Trigonal NbPt from first principles

This crystal was built from NbPt (Pmma) by relaxing it anew from the CuPt type structure.

VASP relaxed the cell in r2SCAN, with PBE PAW potentials (Nb_sv, Pt), a 450 eV cutoff, Gaussian smearing of 0.1 eV. That geometry also served for RPA@r2SCAN (VASP). A copy was also relaxed with PBEsol (VASP).

Computing times, on virtual CPUs of a shared Intel Xeon server
Method | k-points | One run
r2SCAN (VASP) | 14×14×14 | not given
PBEsol (VASP) | 14×14×14 | not given
rSCAN (GPAW) | 14×14×14 | 13 min on 2 CPUs
r2SCAN-L (VASP) | 14×14×14 | not given
RPA@r2SCAN (VASP) | n/a | not given
One run is the wall time to compute the 2-atom cell from scratch, at fixed geometry with those k-points, plus any analysis of its bands, orbitals and charges, which differs between methods. The RPA's time for a cell covers about twenty starts of its program, on the primitive cell and several k-meshes, which count as one run.

The RPA's numerical error is about 5 meV per atom in a crystal with a clear gap and 15 in one without, or at times three times that, so it doesn't resolve smaller differences. The density of states is a broadened average over interpolated bands, and can be 20% or more from the value at the Fermi level itself.

The crystal is trigonal (R-3m). Its primitive cell in extended XYZ format, in Å:
2
Lattice="-1.42 2.4596 0 2.8401 0 0 1.42 -0.8199 -4.6897" pbc="T T T"
Nb 0 0 0
Pt 1.42 0.82 -2.345

Formation energy (eV/atom): r2SCAN gives −0.373, PBEsol gives −0.365, RPA@r2SCAN gives −0.364
Volume per atom (Å³): r2SCAN gives 16.38, PBEsol gives 16.01
Bulk modulus (GPa): r2SCAN gives 231, PBEsol gives 241
Density of states at E_F (states/eV per atom): r2SCAN gives 0.74, PBEsol gives 0.77
Shear modulus (GPa): r2SCAN gives 79, PBEsol gives 88
Debye temperature from elasticity (K): r2SCAN gives 307, PBEsol gives 322

It has no band gap in r2SCAN, and the states at the Fermi level are mainly Nb d and Pt d.

At 0 K, PBEsol finds no imaginary vibration at the zone centre. In r2SCAN another structure, of space group Pmma, lies 325 meV/atom lower. In RPA@r2SCAN (VASP), at the r2SCAN geometry, another structure, of space group Pmma, lies 325 meV/atom lower.